Computed properties of ZrVO4 (Pmc21)

ZrVO4 was modelled from TiVO4 (Pmc21; itself made from VO2 by substitution) by replacing Ti by Zr.

We optimised the atoms and lattice with plane-wave PBEsol, keeping the symmetry. We then ran r2SCAN on the result. For comparison we relaxed it with the machine-learned potential PET-OMat-S.

Computing times, on virtual CPUs of a shared Intel Xeon (Granite Rapids) server
Method | k-points | One run
PBEsol | 8×4×5 | 2.9 min on 4 CPUs
r2SCAN | 8×4×5 | 8.3 min on 1 CPU
HSEsol | 5×2×3 | 5.2 min on 4 CPUs
PET-OMat-S | n/a | under 1 s on 1 CPU
One run is the wall time to compute the 12-atom cell from scratch, at fixed geometry with those k-points, plus any analysis of its bands, orbitals and charges, which differs between methods.

PBEsol often misses the gap of magnetic compounds like this one. The density of states is a broadened average over interpolated bands, and can be 20% or more from the value at the Fermi level itself. Bulk ZrVO4 was computed with parallel spins. At its relaxed geometry under PBEsol, the lower of two antiparallel starts ends within 15 meV per magnetic atom, so the true order is left open.

The crystal is orthorhombic (Pmc21). Its primitive cell in extended XYZ format, in Å:
12
Lattice="3.8449 0 0 0 9.224 0 0 0 5.8948" pbc="T T T"
O 0 5.954 5.871
O 1.922 4.671 4.272
O 0 8.788 1.913
O 1.922 7.481 5.646
O 0 3.27 2.923
O 1.922 4.553 1.324
O 0 0.436 4.86
O 1.922 1.743 2.699
Zr 0 8.066 0.126
Zr 0 1.158 3.073
V 1.922 5.566 5.752
V 1.922 3.659 2.805

Property | Method and value
Formation energy (eV/atom) | PBEsol gives −2.805
Spin moment per atom (μB) | PBEsol gives 0.17, r2SCAN gives 0.17
Volume per atom (Å³) | PBEsol gives 17.42, PET-OMat-S gives 18.85
Bulk modulus (GPa) | PET-OMat-S gives 63
Density of states within 0.4 eV of E_F (states/eV per atom) | PBEsol gives 0.23, r2SCAN gives 0.13

It has no band gap in PBEsol, and the states at the Fermi level are mainly V d.

At 0 K, PET-OMat-S finds no imaginary vibration in a supercell of 48 atoms.